Cubic FeRhNi2 from first principles

FeRhNi2 was built from FeCoNi2 (Fm-3m; itself made from Ni3Fe by substitution) by replacing Co by Rh.

PBE: plane-wave DFT (Quantum ESPRESSO), gave the structure
MACE-MPA-0: machine-learned potential, relaxed for itself
LDA: plane-wave DFT (VASP), relaxed for itself

Computing times, on virtual CPUs of a shared server
Method | k-points | One run
PBE (Quantum ESPRESSO) | 12×12×12 | 98 s on 2 CPUs
LDA (VASP) | 12×12×12 | not given
MACE-MPA-0 | n/a | under 1 s on 1 CPU
One run is the wall time to compute the 4-atom cell from scratch, at fixed geometry with those k-points, plus any analysis of its bands, orbitals and charges, which differs between methods.

A machine-learned potential finds that this structure, once disturbed, distorts and gains at least 154 meV per atom. The properties listed below are for a state without spin. A further run found that under PBEsol, which tends to favour moments less than PBE does, a magnetic state lies lower, so the missing moment very likely comes from the set-up. The Fermi velocity is from interpolated bands, which at times puts it 10 to 20% too low. The density of states is a broadened average over interpolated bands, and can be 20% or more from the value at the Fermi level itself. A review of the runs doubts the volume per atom, density of states, mean Fermi velocity and formation energy from PBE (Quantum ESPRESSO) and LDA (VASP), as a missing or small moment may come from starting with too little spin, or none.

Cubic, Fm-3m (No. 225), with a = 5.720 Å
Fe 4a (0, 0, 0)
Rh 4b (0, 0, 1/2)
Ni 8c (1/4, 1/4, 1/4)

Method | Formation energy (eV/atom) | Volume per atom (Å³) | Density of states at E_F (states/eV per atom) | Mean Fermi velocity (10⁵ m/s)
PBE | 0.292 | 11.70 | 1.81 | 2.4
MACE-MPA-0 | 0.080 | 12.42 | n/a | n/a
LDA | 0.229 | 10.92 | 1.61 | 2.6

It has no band gap in PBE, and the states at the Fermi level are mainly Fe d and Ni d.

At 0 K, MACE-MPA-0 finds it unstable against strain. In PBE it is unstable against its elements, as long as it has no moment.